Relaxed structures: HPN2

Films of HPN2 with (100) faces were cut to different thicknesses. Each has the bulk's composition, and bare surfaces. The in-plane lattice was held at the bulk's, and all atoms relaxed.

HPN2 (P212121), relaxed in PBEsol:
{"group": "P2_12_12_1", "cell": {"a": 4.661, "b": 4.703, "c": 7.033}, "sites": [["H", "4a", 0.1404, 0.5345, 0.6864], ["N", "4a", 0.1486, 0.4866, 0.2319], ["N", "4a", 0.1917, 0.8995, 0.9789], ["P", "4a", 0.0305, 0.2411, 0.3836]]}

The (100) surface of HPN2 (P212121), 7.0 Å film, relaxed in PBEsol:
24
Lattice="4.7029 0 0 0 7.0334 0 0 0 19.7074" pbc="T T F"
P 3.093 5.11 6.675
N 3.644 3.682 7.235
N 0.885 6.596 7.427
H 1.135 2.747 7.478
N 1.821 5.58 7.669
N 1.642 2.207 8.198
P 3.177 2.82 8.51
P 0.88 0.731 8.557
N 4.018 1.333 8.639
H 1.729 5.099 8.58
H 3.342 0.583 8.879
N 3.114 3.736 9.812
N 1.589 0.22 9.895
H 1.361 4.1 10.828
H 2.974 1.582 11.128
N 0.685 4.85 11.068
P 3.823 4.248 11.15
P 1.526 6.336 11.198
N 3.061 5.724 11.509
N 2.881 2.063 12.038
H 3.568 6.263 12.229
N 3.818 3.08 12.281
N 1.059 0.165 12.472
P 1.61 1.593 13.032

The (100) surface of HPN2 (P212121), 9.3 Å film, relaxed in PBEsol:
32
Lattice="4.7029 0 0 0 7.0334 0 0 0 22.0381" pbc="T T F"
P 3.513 5.012 6.772
H 1.614 2.482 7.282
N 4.123 3.593 7.314
N 1.147 6.314 7.583
N 2.171 5.351 7.737
N 2.174 1.897 7.92
P 3.572 2.646 8.493
P 1.33 0.593 8.554
H 2.107 4.779 8.603
N 4.513 1.261 8.787
H 3.865 0.62 9.316
H 0.278 5.419 9.322
N 3.182 3.474 9.8
N 2.139 0.161 9.884
N 0.367 5.267 10.347
P 3.88 4.26 10.985
P 1.528 6.29 11.053
N 2.718 5.283 11.691
N 0.83 0.042 12.238
N 4.491 3.356 12.154
H 1.513 2.897 12.723
H 2.629 5.131 12.716
N 2.162 2.256 13.251
H 4.458 5.771 13.435
P 1.221 0.87 13.545
P 3.681 2.924 13.484
N 4.526 1.62 14.119
N 4.523 5.2 14.301
N 3.499 4.236 14.455
N 1.772 6.957 14.724
H 3.965 1.034 14.756
P 1.162 5.538 15.267

The (100) surface of HPN2 (P212121), 9.3 Å film, relaxed in r2SCAN:
32
Lattice="4.7 0 0 0 7.0393 0 0 0 22.0381" pbc="T T F"
P 3.481 4.993 6.734
H 1.643 2.481 7.282
N 4.105 3.609 7.314
N 1.165 6.374 7.532
N 2.176 5.383 7.705
N 2.189 1.91 7.924
P 1.342 0.606 8.537
P 3.575 2.662 8.494
H 2.083 4.836 8.562
N 4.53 1.288 8.777
H 3.913 0.649 9.303
H 0.247 5.4 9.351
N 3.193 3.472 9.803
N 2.108 0.151 9.873
N 0.342 5.275 10.36
P 3.86 4.259 10.993
P 1.51 6.3 11.045
N 2.692 5.284 11.678
N 0.843 0.048 12.235
N 4.458 3.369 12.165
H 1.563 2.871 12.735
H 2.597 5.159 12.687
N 2.18 2.231 13.262
P 1.225 0.858 13.544
P 3.692 2.914 13.501
H 4.433 5.723 13.476
N 4.539 1.609 14.114
N 4.526 5.176 14.334
N 3.515 4.185 14.506
N 1.755 6.95 14.725
H 3.993 1.039 14.756
P 1.131 5.566 15.304
